Monoclinic YAlGa4N6 from first principles

YAlGa4N6 was derived from YInGa4N6 (Cm; itself made from YGa2N3 by substitution) by replacing In by Al.

The geometry is from PBE (ABINIT, 42 Ha cutoff) under symmetry constraints. Single-point runs followed with G0W0@PBEsol (VASP) and r2SCAN (GPAW). Values from the machine-learned potential SevenNet-l3i5 follow a separate relaxation.

Computing times, on virtual CPUs of a shared server
Method | k-points | One run
PBE (ABINIT) | 5×5×5 | not given
r2SCAN (GPAW) | 5×5×5 | 6.1 min on 6 CPUs
PBE0@PBE (GPAW) | 3×3×3 | 3.2 min on 2 CPUs
G0W0@PBEsol (VASP) | 2×2×2 | not given
SevenNet-l3i5 | n/a | 1 s on 1 CPU
One run is the wall time to compute the 12-atom cell from scratch, at fixed geometry with those k-points, plus any analysis of its bands, orbitals and charges, which differs between methods.

The G0W0@PBEsol gap is rough, as its k-mesh is coarse.

The crystal is monoclinic (Cm). Its primitive cell in extended XYZ format, in Å:
12
Lattice="-0.0023 -2.8687 4.9649 -0.0023 -2.8687 -4.9649 5.2676 0.0104 0" pbc="T T T"
N 0.693 -4.757 1.608
N 0.693 -4.757 -1.608
N 3.344 -3.697 3.11
N 3.344 -3.697 -3.11
N 0.416 -1.977 0
N 3.409 -4.052 0
Ga 2.681 -4.764 1.642
Ga 2.681 -4.764 -1.642
Ga 0.03 -3.79 3.246
Ga 0.03 -3.79 -3.246
Y 2.765 -1.915 0
Al 0.023 -3.899 0

Y has 4 N at 2.23 to 2.35 Å; Al has 4 N at 1.89 to 1.96 Å; Ga has 4 N at 1.93 to 2.05 Å.

Property | Method and value
Band gap (eV) | PBE gives 2.02, G0W0@PBEsol gives 3.07, r2SCAN gives 2.50
Formation energy (eV/atom) | PBE gives −0.754, SevenNet-l3i5 gives −0.786
Volume per atom (Å³) | PBE gives 12.50, SevenNet-l3i5 gives 12.49
Bulk modulus (GPa) | SevenNet-l3i5 gives 154

In PBE the gap is indirect; the valence edge is mainly N p; the conduction edge is mainly N s and Ga s. The hybrid PBE0@PBE in the program GPAW disagrees on the band gap, giving 3.88 eV.

At 0 K, SevenNet-l3i5 finds no imaginary vibration in a supercell of 24 atoms.